Relaxed structures: Ba2SrZn

The outermost plane of Ba on both faces of a (110) film of Ba2SrZn was replaced by Ca, Rb or La. The film has 12 atoms in its cell. They relaxed, at the in-plane lattice that an earlier step gave it.

A (110) film of Ba2SrZn, about 8 Å thick, relaxed in PBEsol (VASP):
12
Lattice="10.4982 0 0 0 5.697 0 0 0 18.693" pbc="T T F"
Ba 6.981 0 6.265
Ba -0.001 2.848 6.462
Sr 3.761 2.848 6.674
Zn 1.944 0 6.762
Sr 3.758 0 9.346
Ba 10.383 0 9.346
Zn 1.838 2.848 9.346
Ba 7.099 2.848 9.346
Zn 1.944 0 11.931
Sr 3.761 2.848 12.019
Ba -0.001 2.848 12.231
Ba 6.981 0 12.428

A (110) film of Ba2SrZn, about 8 Å thick, with Ca for the outermost Ba, relaxed in PBEsol (VASP):
12
Lattice="10.4982 0 0 0 5.697 0 0 0 19.1603" pbc="T T F"
Ca 7.175 0 6.858
Sr 3.747 2.848 6.893
Zn 1.774 0 6.993
Ca 10.471 2.848 7.048
Sr 3.799 0 9.58
Ba 10.327 0 9.58
Zn 1.873 2.848 9.58
Ba 7.113 2.848 9.58
Ca 10.471 2.848 12.112
Zn 1.774 0 12.167
Ca 7.175 0 12.303
Sr 3.747 2.848 12.268

A (110) film of Ba2SrZn, about 8 Å thick, with Rb for the outermost Ba, relaxed in PBEsol (VASP):
12
Lattice="10.4982 0 0 0 5.697 0 0 0 19.1603" pbc="T T F"
Rb 6.763 0 5.79
Rb 10.348 2.848 6.058
Sr 3.686 2.848 6.909
Zn 2.118 0 7.014
Ba 0.078 0 9.58
Sr 3.92 0 9.58
Zn 2.037 2.848 9.58
Ba 7.079 2.848 9.58
Zn 2.118 0 12.146
Sr 3.686 2.848 12.251
Rb 10.348 2.848 13.102
Rb 6.763 0 13.37

A (110) film of Ba2SrZn, about 8 Å thick, with La for the outermost Ba, relaxed in PBEsol (VASP):
12
Lattice="10.4982 0 0 0 5.697 0 0 0 19.1603" pbc="T T F"
Sr 3.659 2.848 6.749
Zn 1.582 0 6.865
La 10.32 2.848 7.455
La 7.469 0 7.615
Ba 0.27 0 9.58
Sr 3.835 0 9.58
Zn 2.014 2.848 9.58
Ba 6.769 2.848 9.58
La 7.469 0 11.545
La 10.32 2.848 11.705
Zn 1.582 0 12.296
Sr 3.659 2.848 12.412
